Ta3Pd4In2 (P-3m1)

Ta3Pd4In2 was derived from Ti3Pd4In2 (P-3m1) by replacing Ti by Ta.

Our DFT code relaxed the cell in r2SCAN, with our DFT code's soft PAW datasets, plane waves to 500 eV, Gaussian smearing of 0.1 eV. A copy was also relaxed with the hybrid HSE06 (our DFT code), PBEsol (our DFT code) and the machine-learned potential MACE-MPA-0.

Computing times, on virtual CPUs of a shared AMD EPYC server
Method | k-points | One run
r2SCAN (our DFT code) | 8×8×4 | 50 s on 1 CPU
PBEsol (our DFT code) | 8×8×4 | 27 s on 1 CPU
r2SCAN (our DFT code, second run) | 8×8×4 | 42 s on 1 CPU
MS-PBEl (VASP) | 8×8×4 | not given
HSE06 (our DFT code) | 8×8×4 | 78 s on 8 CPUs
MACE-MPA-0 | n/a | under 1 s on 1 CPU
One run is the wall time to compute the 9-atom cell from scratch, at fixed geometry with those k-points, plus any analysis of its bands, orbitals and charges, which differs between methods.

HSE06 tends to make a metal's bands too wide and its moments too large, so a GGA is often nearer to measurement. The density of states is a broadened average over interpolated bands, and can be 20% or more from the value at the Fermi level itself.

The crystal is trigonal (P-3m1). Its primitive cell in fractional coordinates:
a, b, c = 4.556, 4.556, 8.526 Å; α, β, γ = 90°, 90°, 120°
Ta 0 0 0
Ta 0.3333 0.6667 0.4296
Ta 0.6667 0.3333 0.5704
Pd 0 0 0.3385
Pd 0 0 0.6615
Pd 0.3333 0.6667 0.0906
Pd 0.6667 0.3333 0.9094
In 0.3333 0.6667 0.7721
In 0.6667 0.3333 0.2279

At 0 K, PBEsol finds no imaginary vibration at the zone centre.

Property | Method and value
Formation energy (eV/atom) | r2SCAN gives −0.228, HSE06 gives −0.328, PBEsol gives −0.219, MACE-MPA-0 gives −0.214
Volume per atom (Å³) | r2SCAN gives 17.03, HSE06 gives 17.01, PBEsol gives 16.74, MACE-MPA-0 gives 17.15
Bulk modulus (GPa) | r2SCAN gives 182, PBEsol gives 187, MACE-MPA-0 gives 155
Density of states at E_F (states/eV per atom) | r2SCAN gives 0.79, HSE06 gives 0.65, PBEsol gives 0.85
Shear modulus (GPa) | r2SCAN gives 41, PBEsol gives 37, MACE-MPA-0 gives 36
Debye temperature from elasticity (K) | r2SCAN gives 234, PBEsol gives 221, MACE-MPA-0 gives 218

It has no band gap in r2SCAN, and the states at the Fermi level are mainly Ta d and Pd d. It has none in HSE06 either. r2SCAN-L in the program VASP has no result, as it failed a test of convergence.